Relaxed structures: Ta4Nb3V

One point defect at a time was put into Ta4Nb3V: Nb-on-V antisite; Nb vacancy (14-fold site). The perfect cell has 32 atoms. Its lattice was held, and the atoms relaxed.

Ta4Nb3V (P4/mmm), relaxed in PBEsol:
{"group": "P4/mmm", "cell": {"a": 3.243, "c": 12.967}, "sites": [["Nb", "1c", 0.5, 0.5, 0], ["Nb", "2h", 0.5, 0.5, 0.2557], ["Ta", "2g", 0, 0, 0.1284], ["Ta", "2g", 0, 0, 0.384], ["V", "1d", 0.5, 0.5, 0.5]]}

Ta4Nb3V (P4/mmm), relaxed in r2SCAN+D3(BJ):
{"group": "P4/mmm", "cell": {"a": 3.251, "c": 13.016}, "sites": [["Nb", "1c", 0.5, 0.5, 0], ["Nb", "2h", 0.5, 0.5, 0.2559], ["Ta", "2g", 0, 0, 0.1285], ["Ta", "2g", 0, 0, 0.3844], ["V", "1d", 0.5, 0.5, 0.5]]}

A neutral Nb-on-V antisite in Ta4Nb3V (P4/mmm), 32-atom cell, relaxed in r2SCAN:
{"group": "I4/mmm", "cell": {"a": 6.535, "c": 26.173}, "sites": [["Nb", "2b", 0, 0, 0.5], ["Nb", "4d", 0, 0.5, 0.25], ["Nb", "4e", 0, 0, 0.123], ["Nb", "4e", 0, 0, 0.2501], ["Nb", "4e", 0, 0, 0.3767], ["Nb", "8g", 0, 0.5, 0.1225], ["Ta", "16m", 0.2465, 0.2465, 0.0588], ["Ta", "16m", 0.25, 0.25, 0.3139], ["V", "2a", 0, 0, 0], ["V", "4c", 0, 0.5, 0]]}

A neutral Nb-on-V antisite in Ta4Nb3V (P4/mmm), 32-atom cell, relaxed in PBEsol:
{"group": "I4/mmm", "cell": {"a": 6.486, "c": 25.933}, "sites": [["Nb", "2b", 0, 0, 0.5], ["Nb", "4d", 0, 0.5, 0.25], ["Nb", "4e", 0, 0, 0.1231], ["Nb", "4e", 0, 0, 0.2501], ["Nb", "4e", 0, 0, 0.3765], ["Nb", "8g", 0, 0.5, 0.1226], ["Ta", "16m", 0.2466, 0.2466, 0.0591], ["Ta", "16m", 0.25, 0.25, 0.3138], ["V", "2a", 0, 0, 0], ["V", "4c", 0, 0.5, 0]]}

A neutral Nb-on-V antisite in Ta4Nb3V (P4/mmm), 32-atom cell, relaxed in r2SCAN+D3(BJ):
{"group": "I4/mmm", "cell": {"a": 6.501, "c": 26.033}, "sites": [["Nb", "2b", 0, 0, 0.5], ["Nb", "4d", 0, 0.5, 0.25], ["Nb", "4e", 0, 0, 0.123], ["Nb", "4e", 0, 0, 0.2501], ["Nb", "4e", 0, 0, 0.3767], ["Nb", "8g", 0, 0.5, 0.1225], ["Ta", "16m", 0.2465, 0.2465, 0.0589], ["Ta", "16m", 0.25, 0.25, 0.3139], ["V", "2a", 0, 0, 0], ["V", "4c", 0, 0.5, 0]]}

A neutral Nb vacancy (14-fold site) in Ta4Nb3V (P4/mmm), 32-atom cell, relaxed in r2SCAN:
{"group": "I4mm", "cell": {"a": 6.535, "c": 26.173}, "sites": [["Nb", "2a", 0, 0, 0.1207], ["Nb", "2a", 0, 0, 0.249], ["Nb", "2a", 0, 0, 0.6232], ["Nb", "2a", 0, 0, 0.7502], ["Nb", "2a", 0, 0, 0.8777], ["Nb", "4b", 0, 0.5, 0.1224], ["Nb", "4b", 0, 0.5, 0.2519], ["Nb", "4b", 0, 0.5, 0.3778], ["Ta", "8c", 0.2462, 0.2462, 0.4408], ["Ta", "8c", 0.2494, 0.2494, 0.057], ["Ta", "8c", 0.2496, 0.2496, 0.6867], ["Ta", "8c", 0.2497, 0.2497, 0.3155], ["V", "2a", 0, 0, 0.5017], ["V", "2a", 0, 0, 0.9994], ["V", "4b", 0, 0.5, 0.498]]}

A neutral Nb vacancy (14-fold site) in Ta4Nb3V (P4/mmm), 32-atom cell, relaxed in PBEsol:
{"group": "I4mm", "cell": {"a": 6.486, "c": 25.933}, "sites": [["Nb", "2a", 0, 0, 0.1209], ["Nb", "2a", 0, 0, 0.2491], ["Nb", "2a", 0, 0, 0.6234], ["Nb", "2a", 0, 0, 0.7502], ["Nb", "2a", 0, 0, 0.8777], ["Nb", "4b", 0, 0.5, 0.1225], ["Nb", "4b", 0, 0.5, 0.2517], ["Nb", "4b", 0, 0.5, 0.3778], ["Ta", "8c", 0.2456, 0.2456, 0.4404], ["Ta", "8c", 0.2494, 0.2494, 0.3156], ["Ta", "8c", 0.2495, 0.2495, 0.0571], ["Ta", "8c", 0.2497, 0.2497, 0.6868], ["V", "2a", 0, 0, 0.5013], ["V", "2a", 0, 0, 0.9996], ["V", "4b", 0, 0.5, 0.4983]]}

A neutral Nb vacancy (14-fold site) in Ta4Nb3V (P4/mmm), 32-atom cell, relaxed in r2SCAN+D3(BJ):
{"group": "I4mm", "cell": {"a": 6.501, "c": 26.033}, "sites": [["Nb", "2a", 0, 0, 0.1208], ["Nb", "2a", 0, 0, 0.2491], ["Nb", "2a", 0, 0, 0.6232], ["Nb", "2a", 0, 0, 0.7502], ["Nb", "2a", 0, 0, 0.8777], ["Nb", "4b", 0, 0.5, 0.1224], ["Nb", "4b", 0, 0.5, 0.2518], ["Nb", "4b", 0, 0.5, 0.3778], ["Ta", "8c", 0.2455, 0.2455, 0.4406], ["Ta", "8c", 0.2489, 0.2489, 0.3157], ["Ta", "8c", 0.2493, 0.2493, 0.057], ["Ta", "8c", 0.2496, 0.2496, 0.6867], ["V", "2a", 0, 0, 0.5015], ["V", "2a", 0, 0, 0.9994], ["V", "4b", 0, 0.5, 0.4981]]}
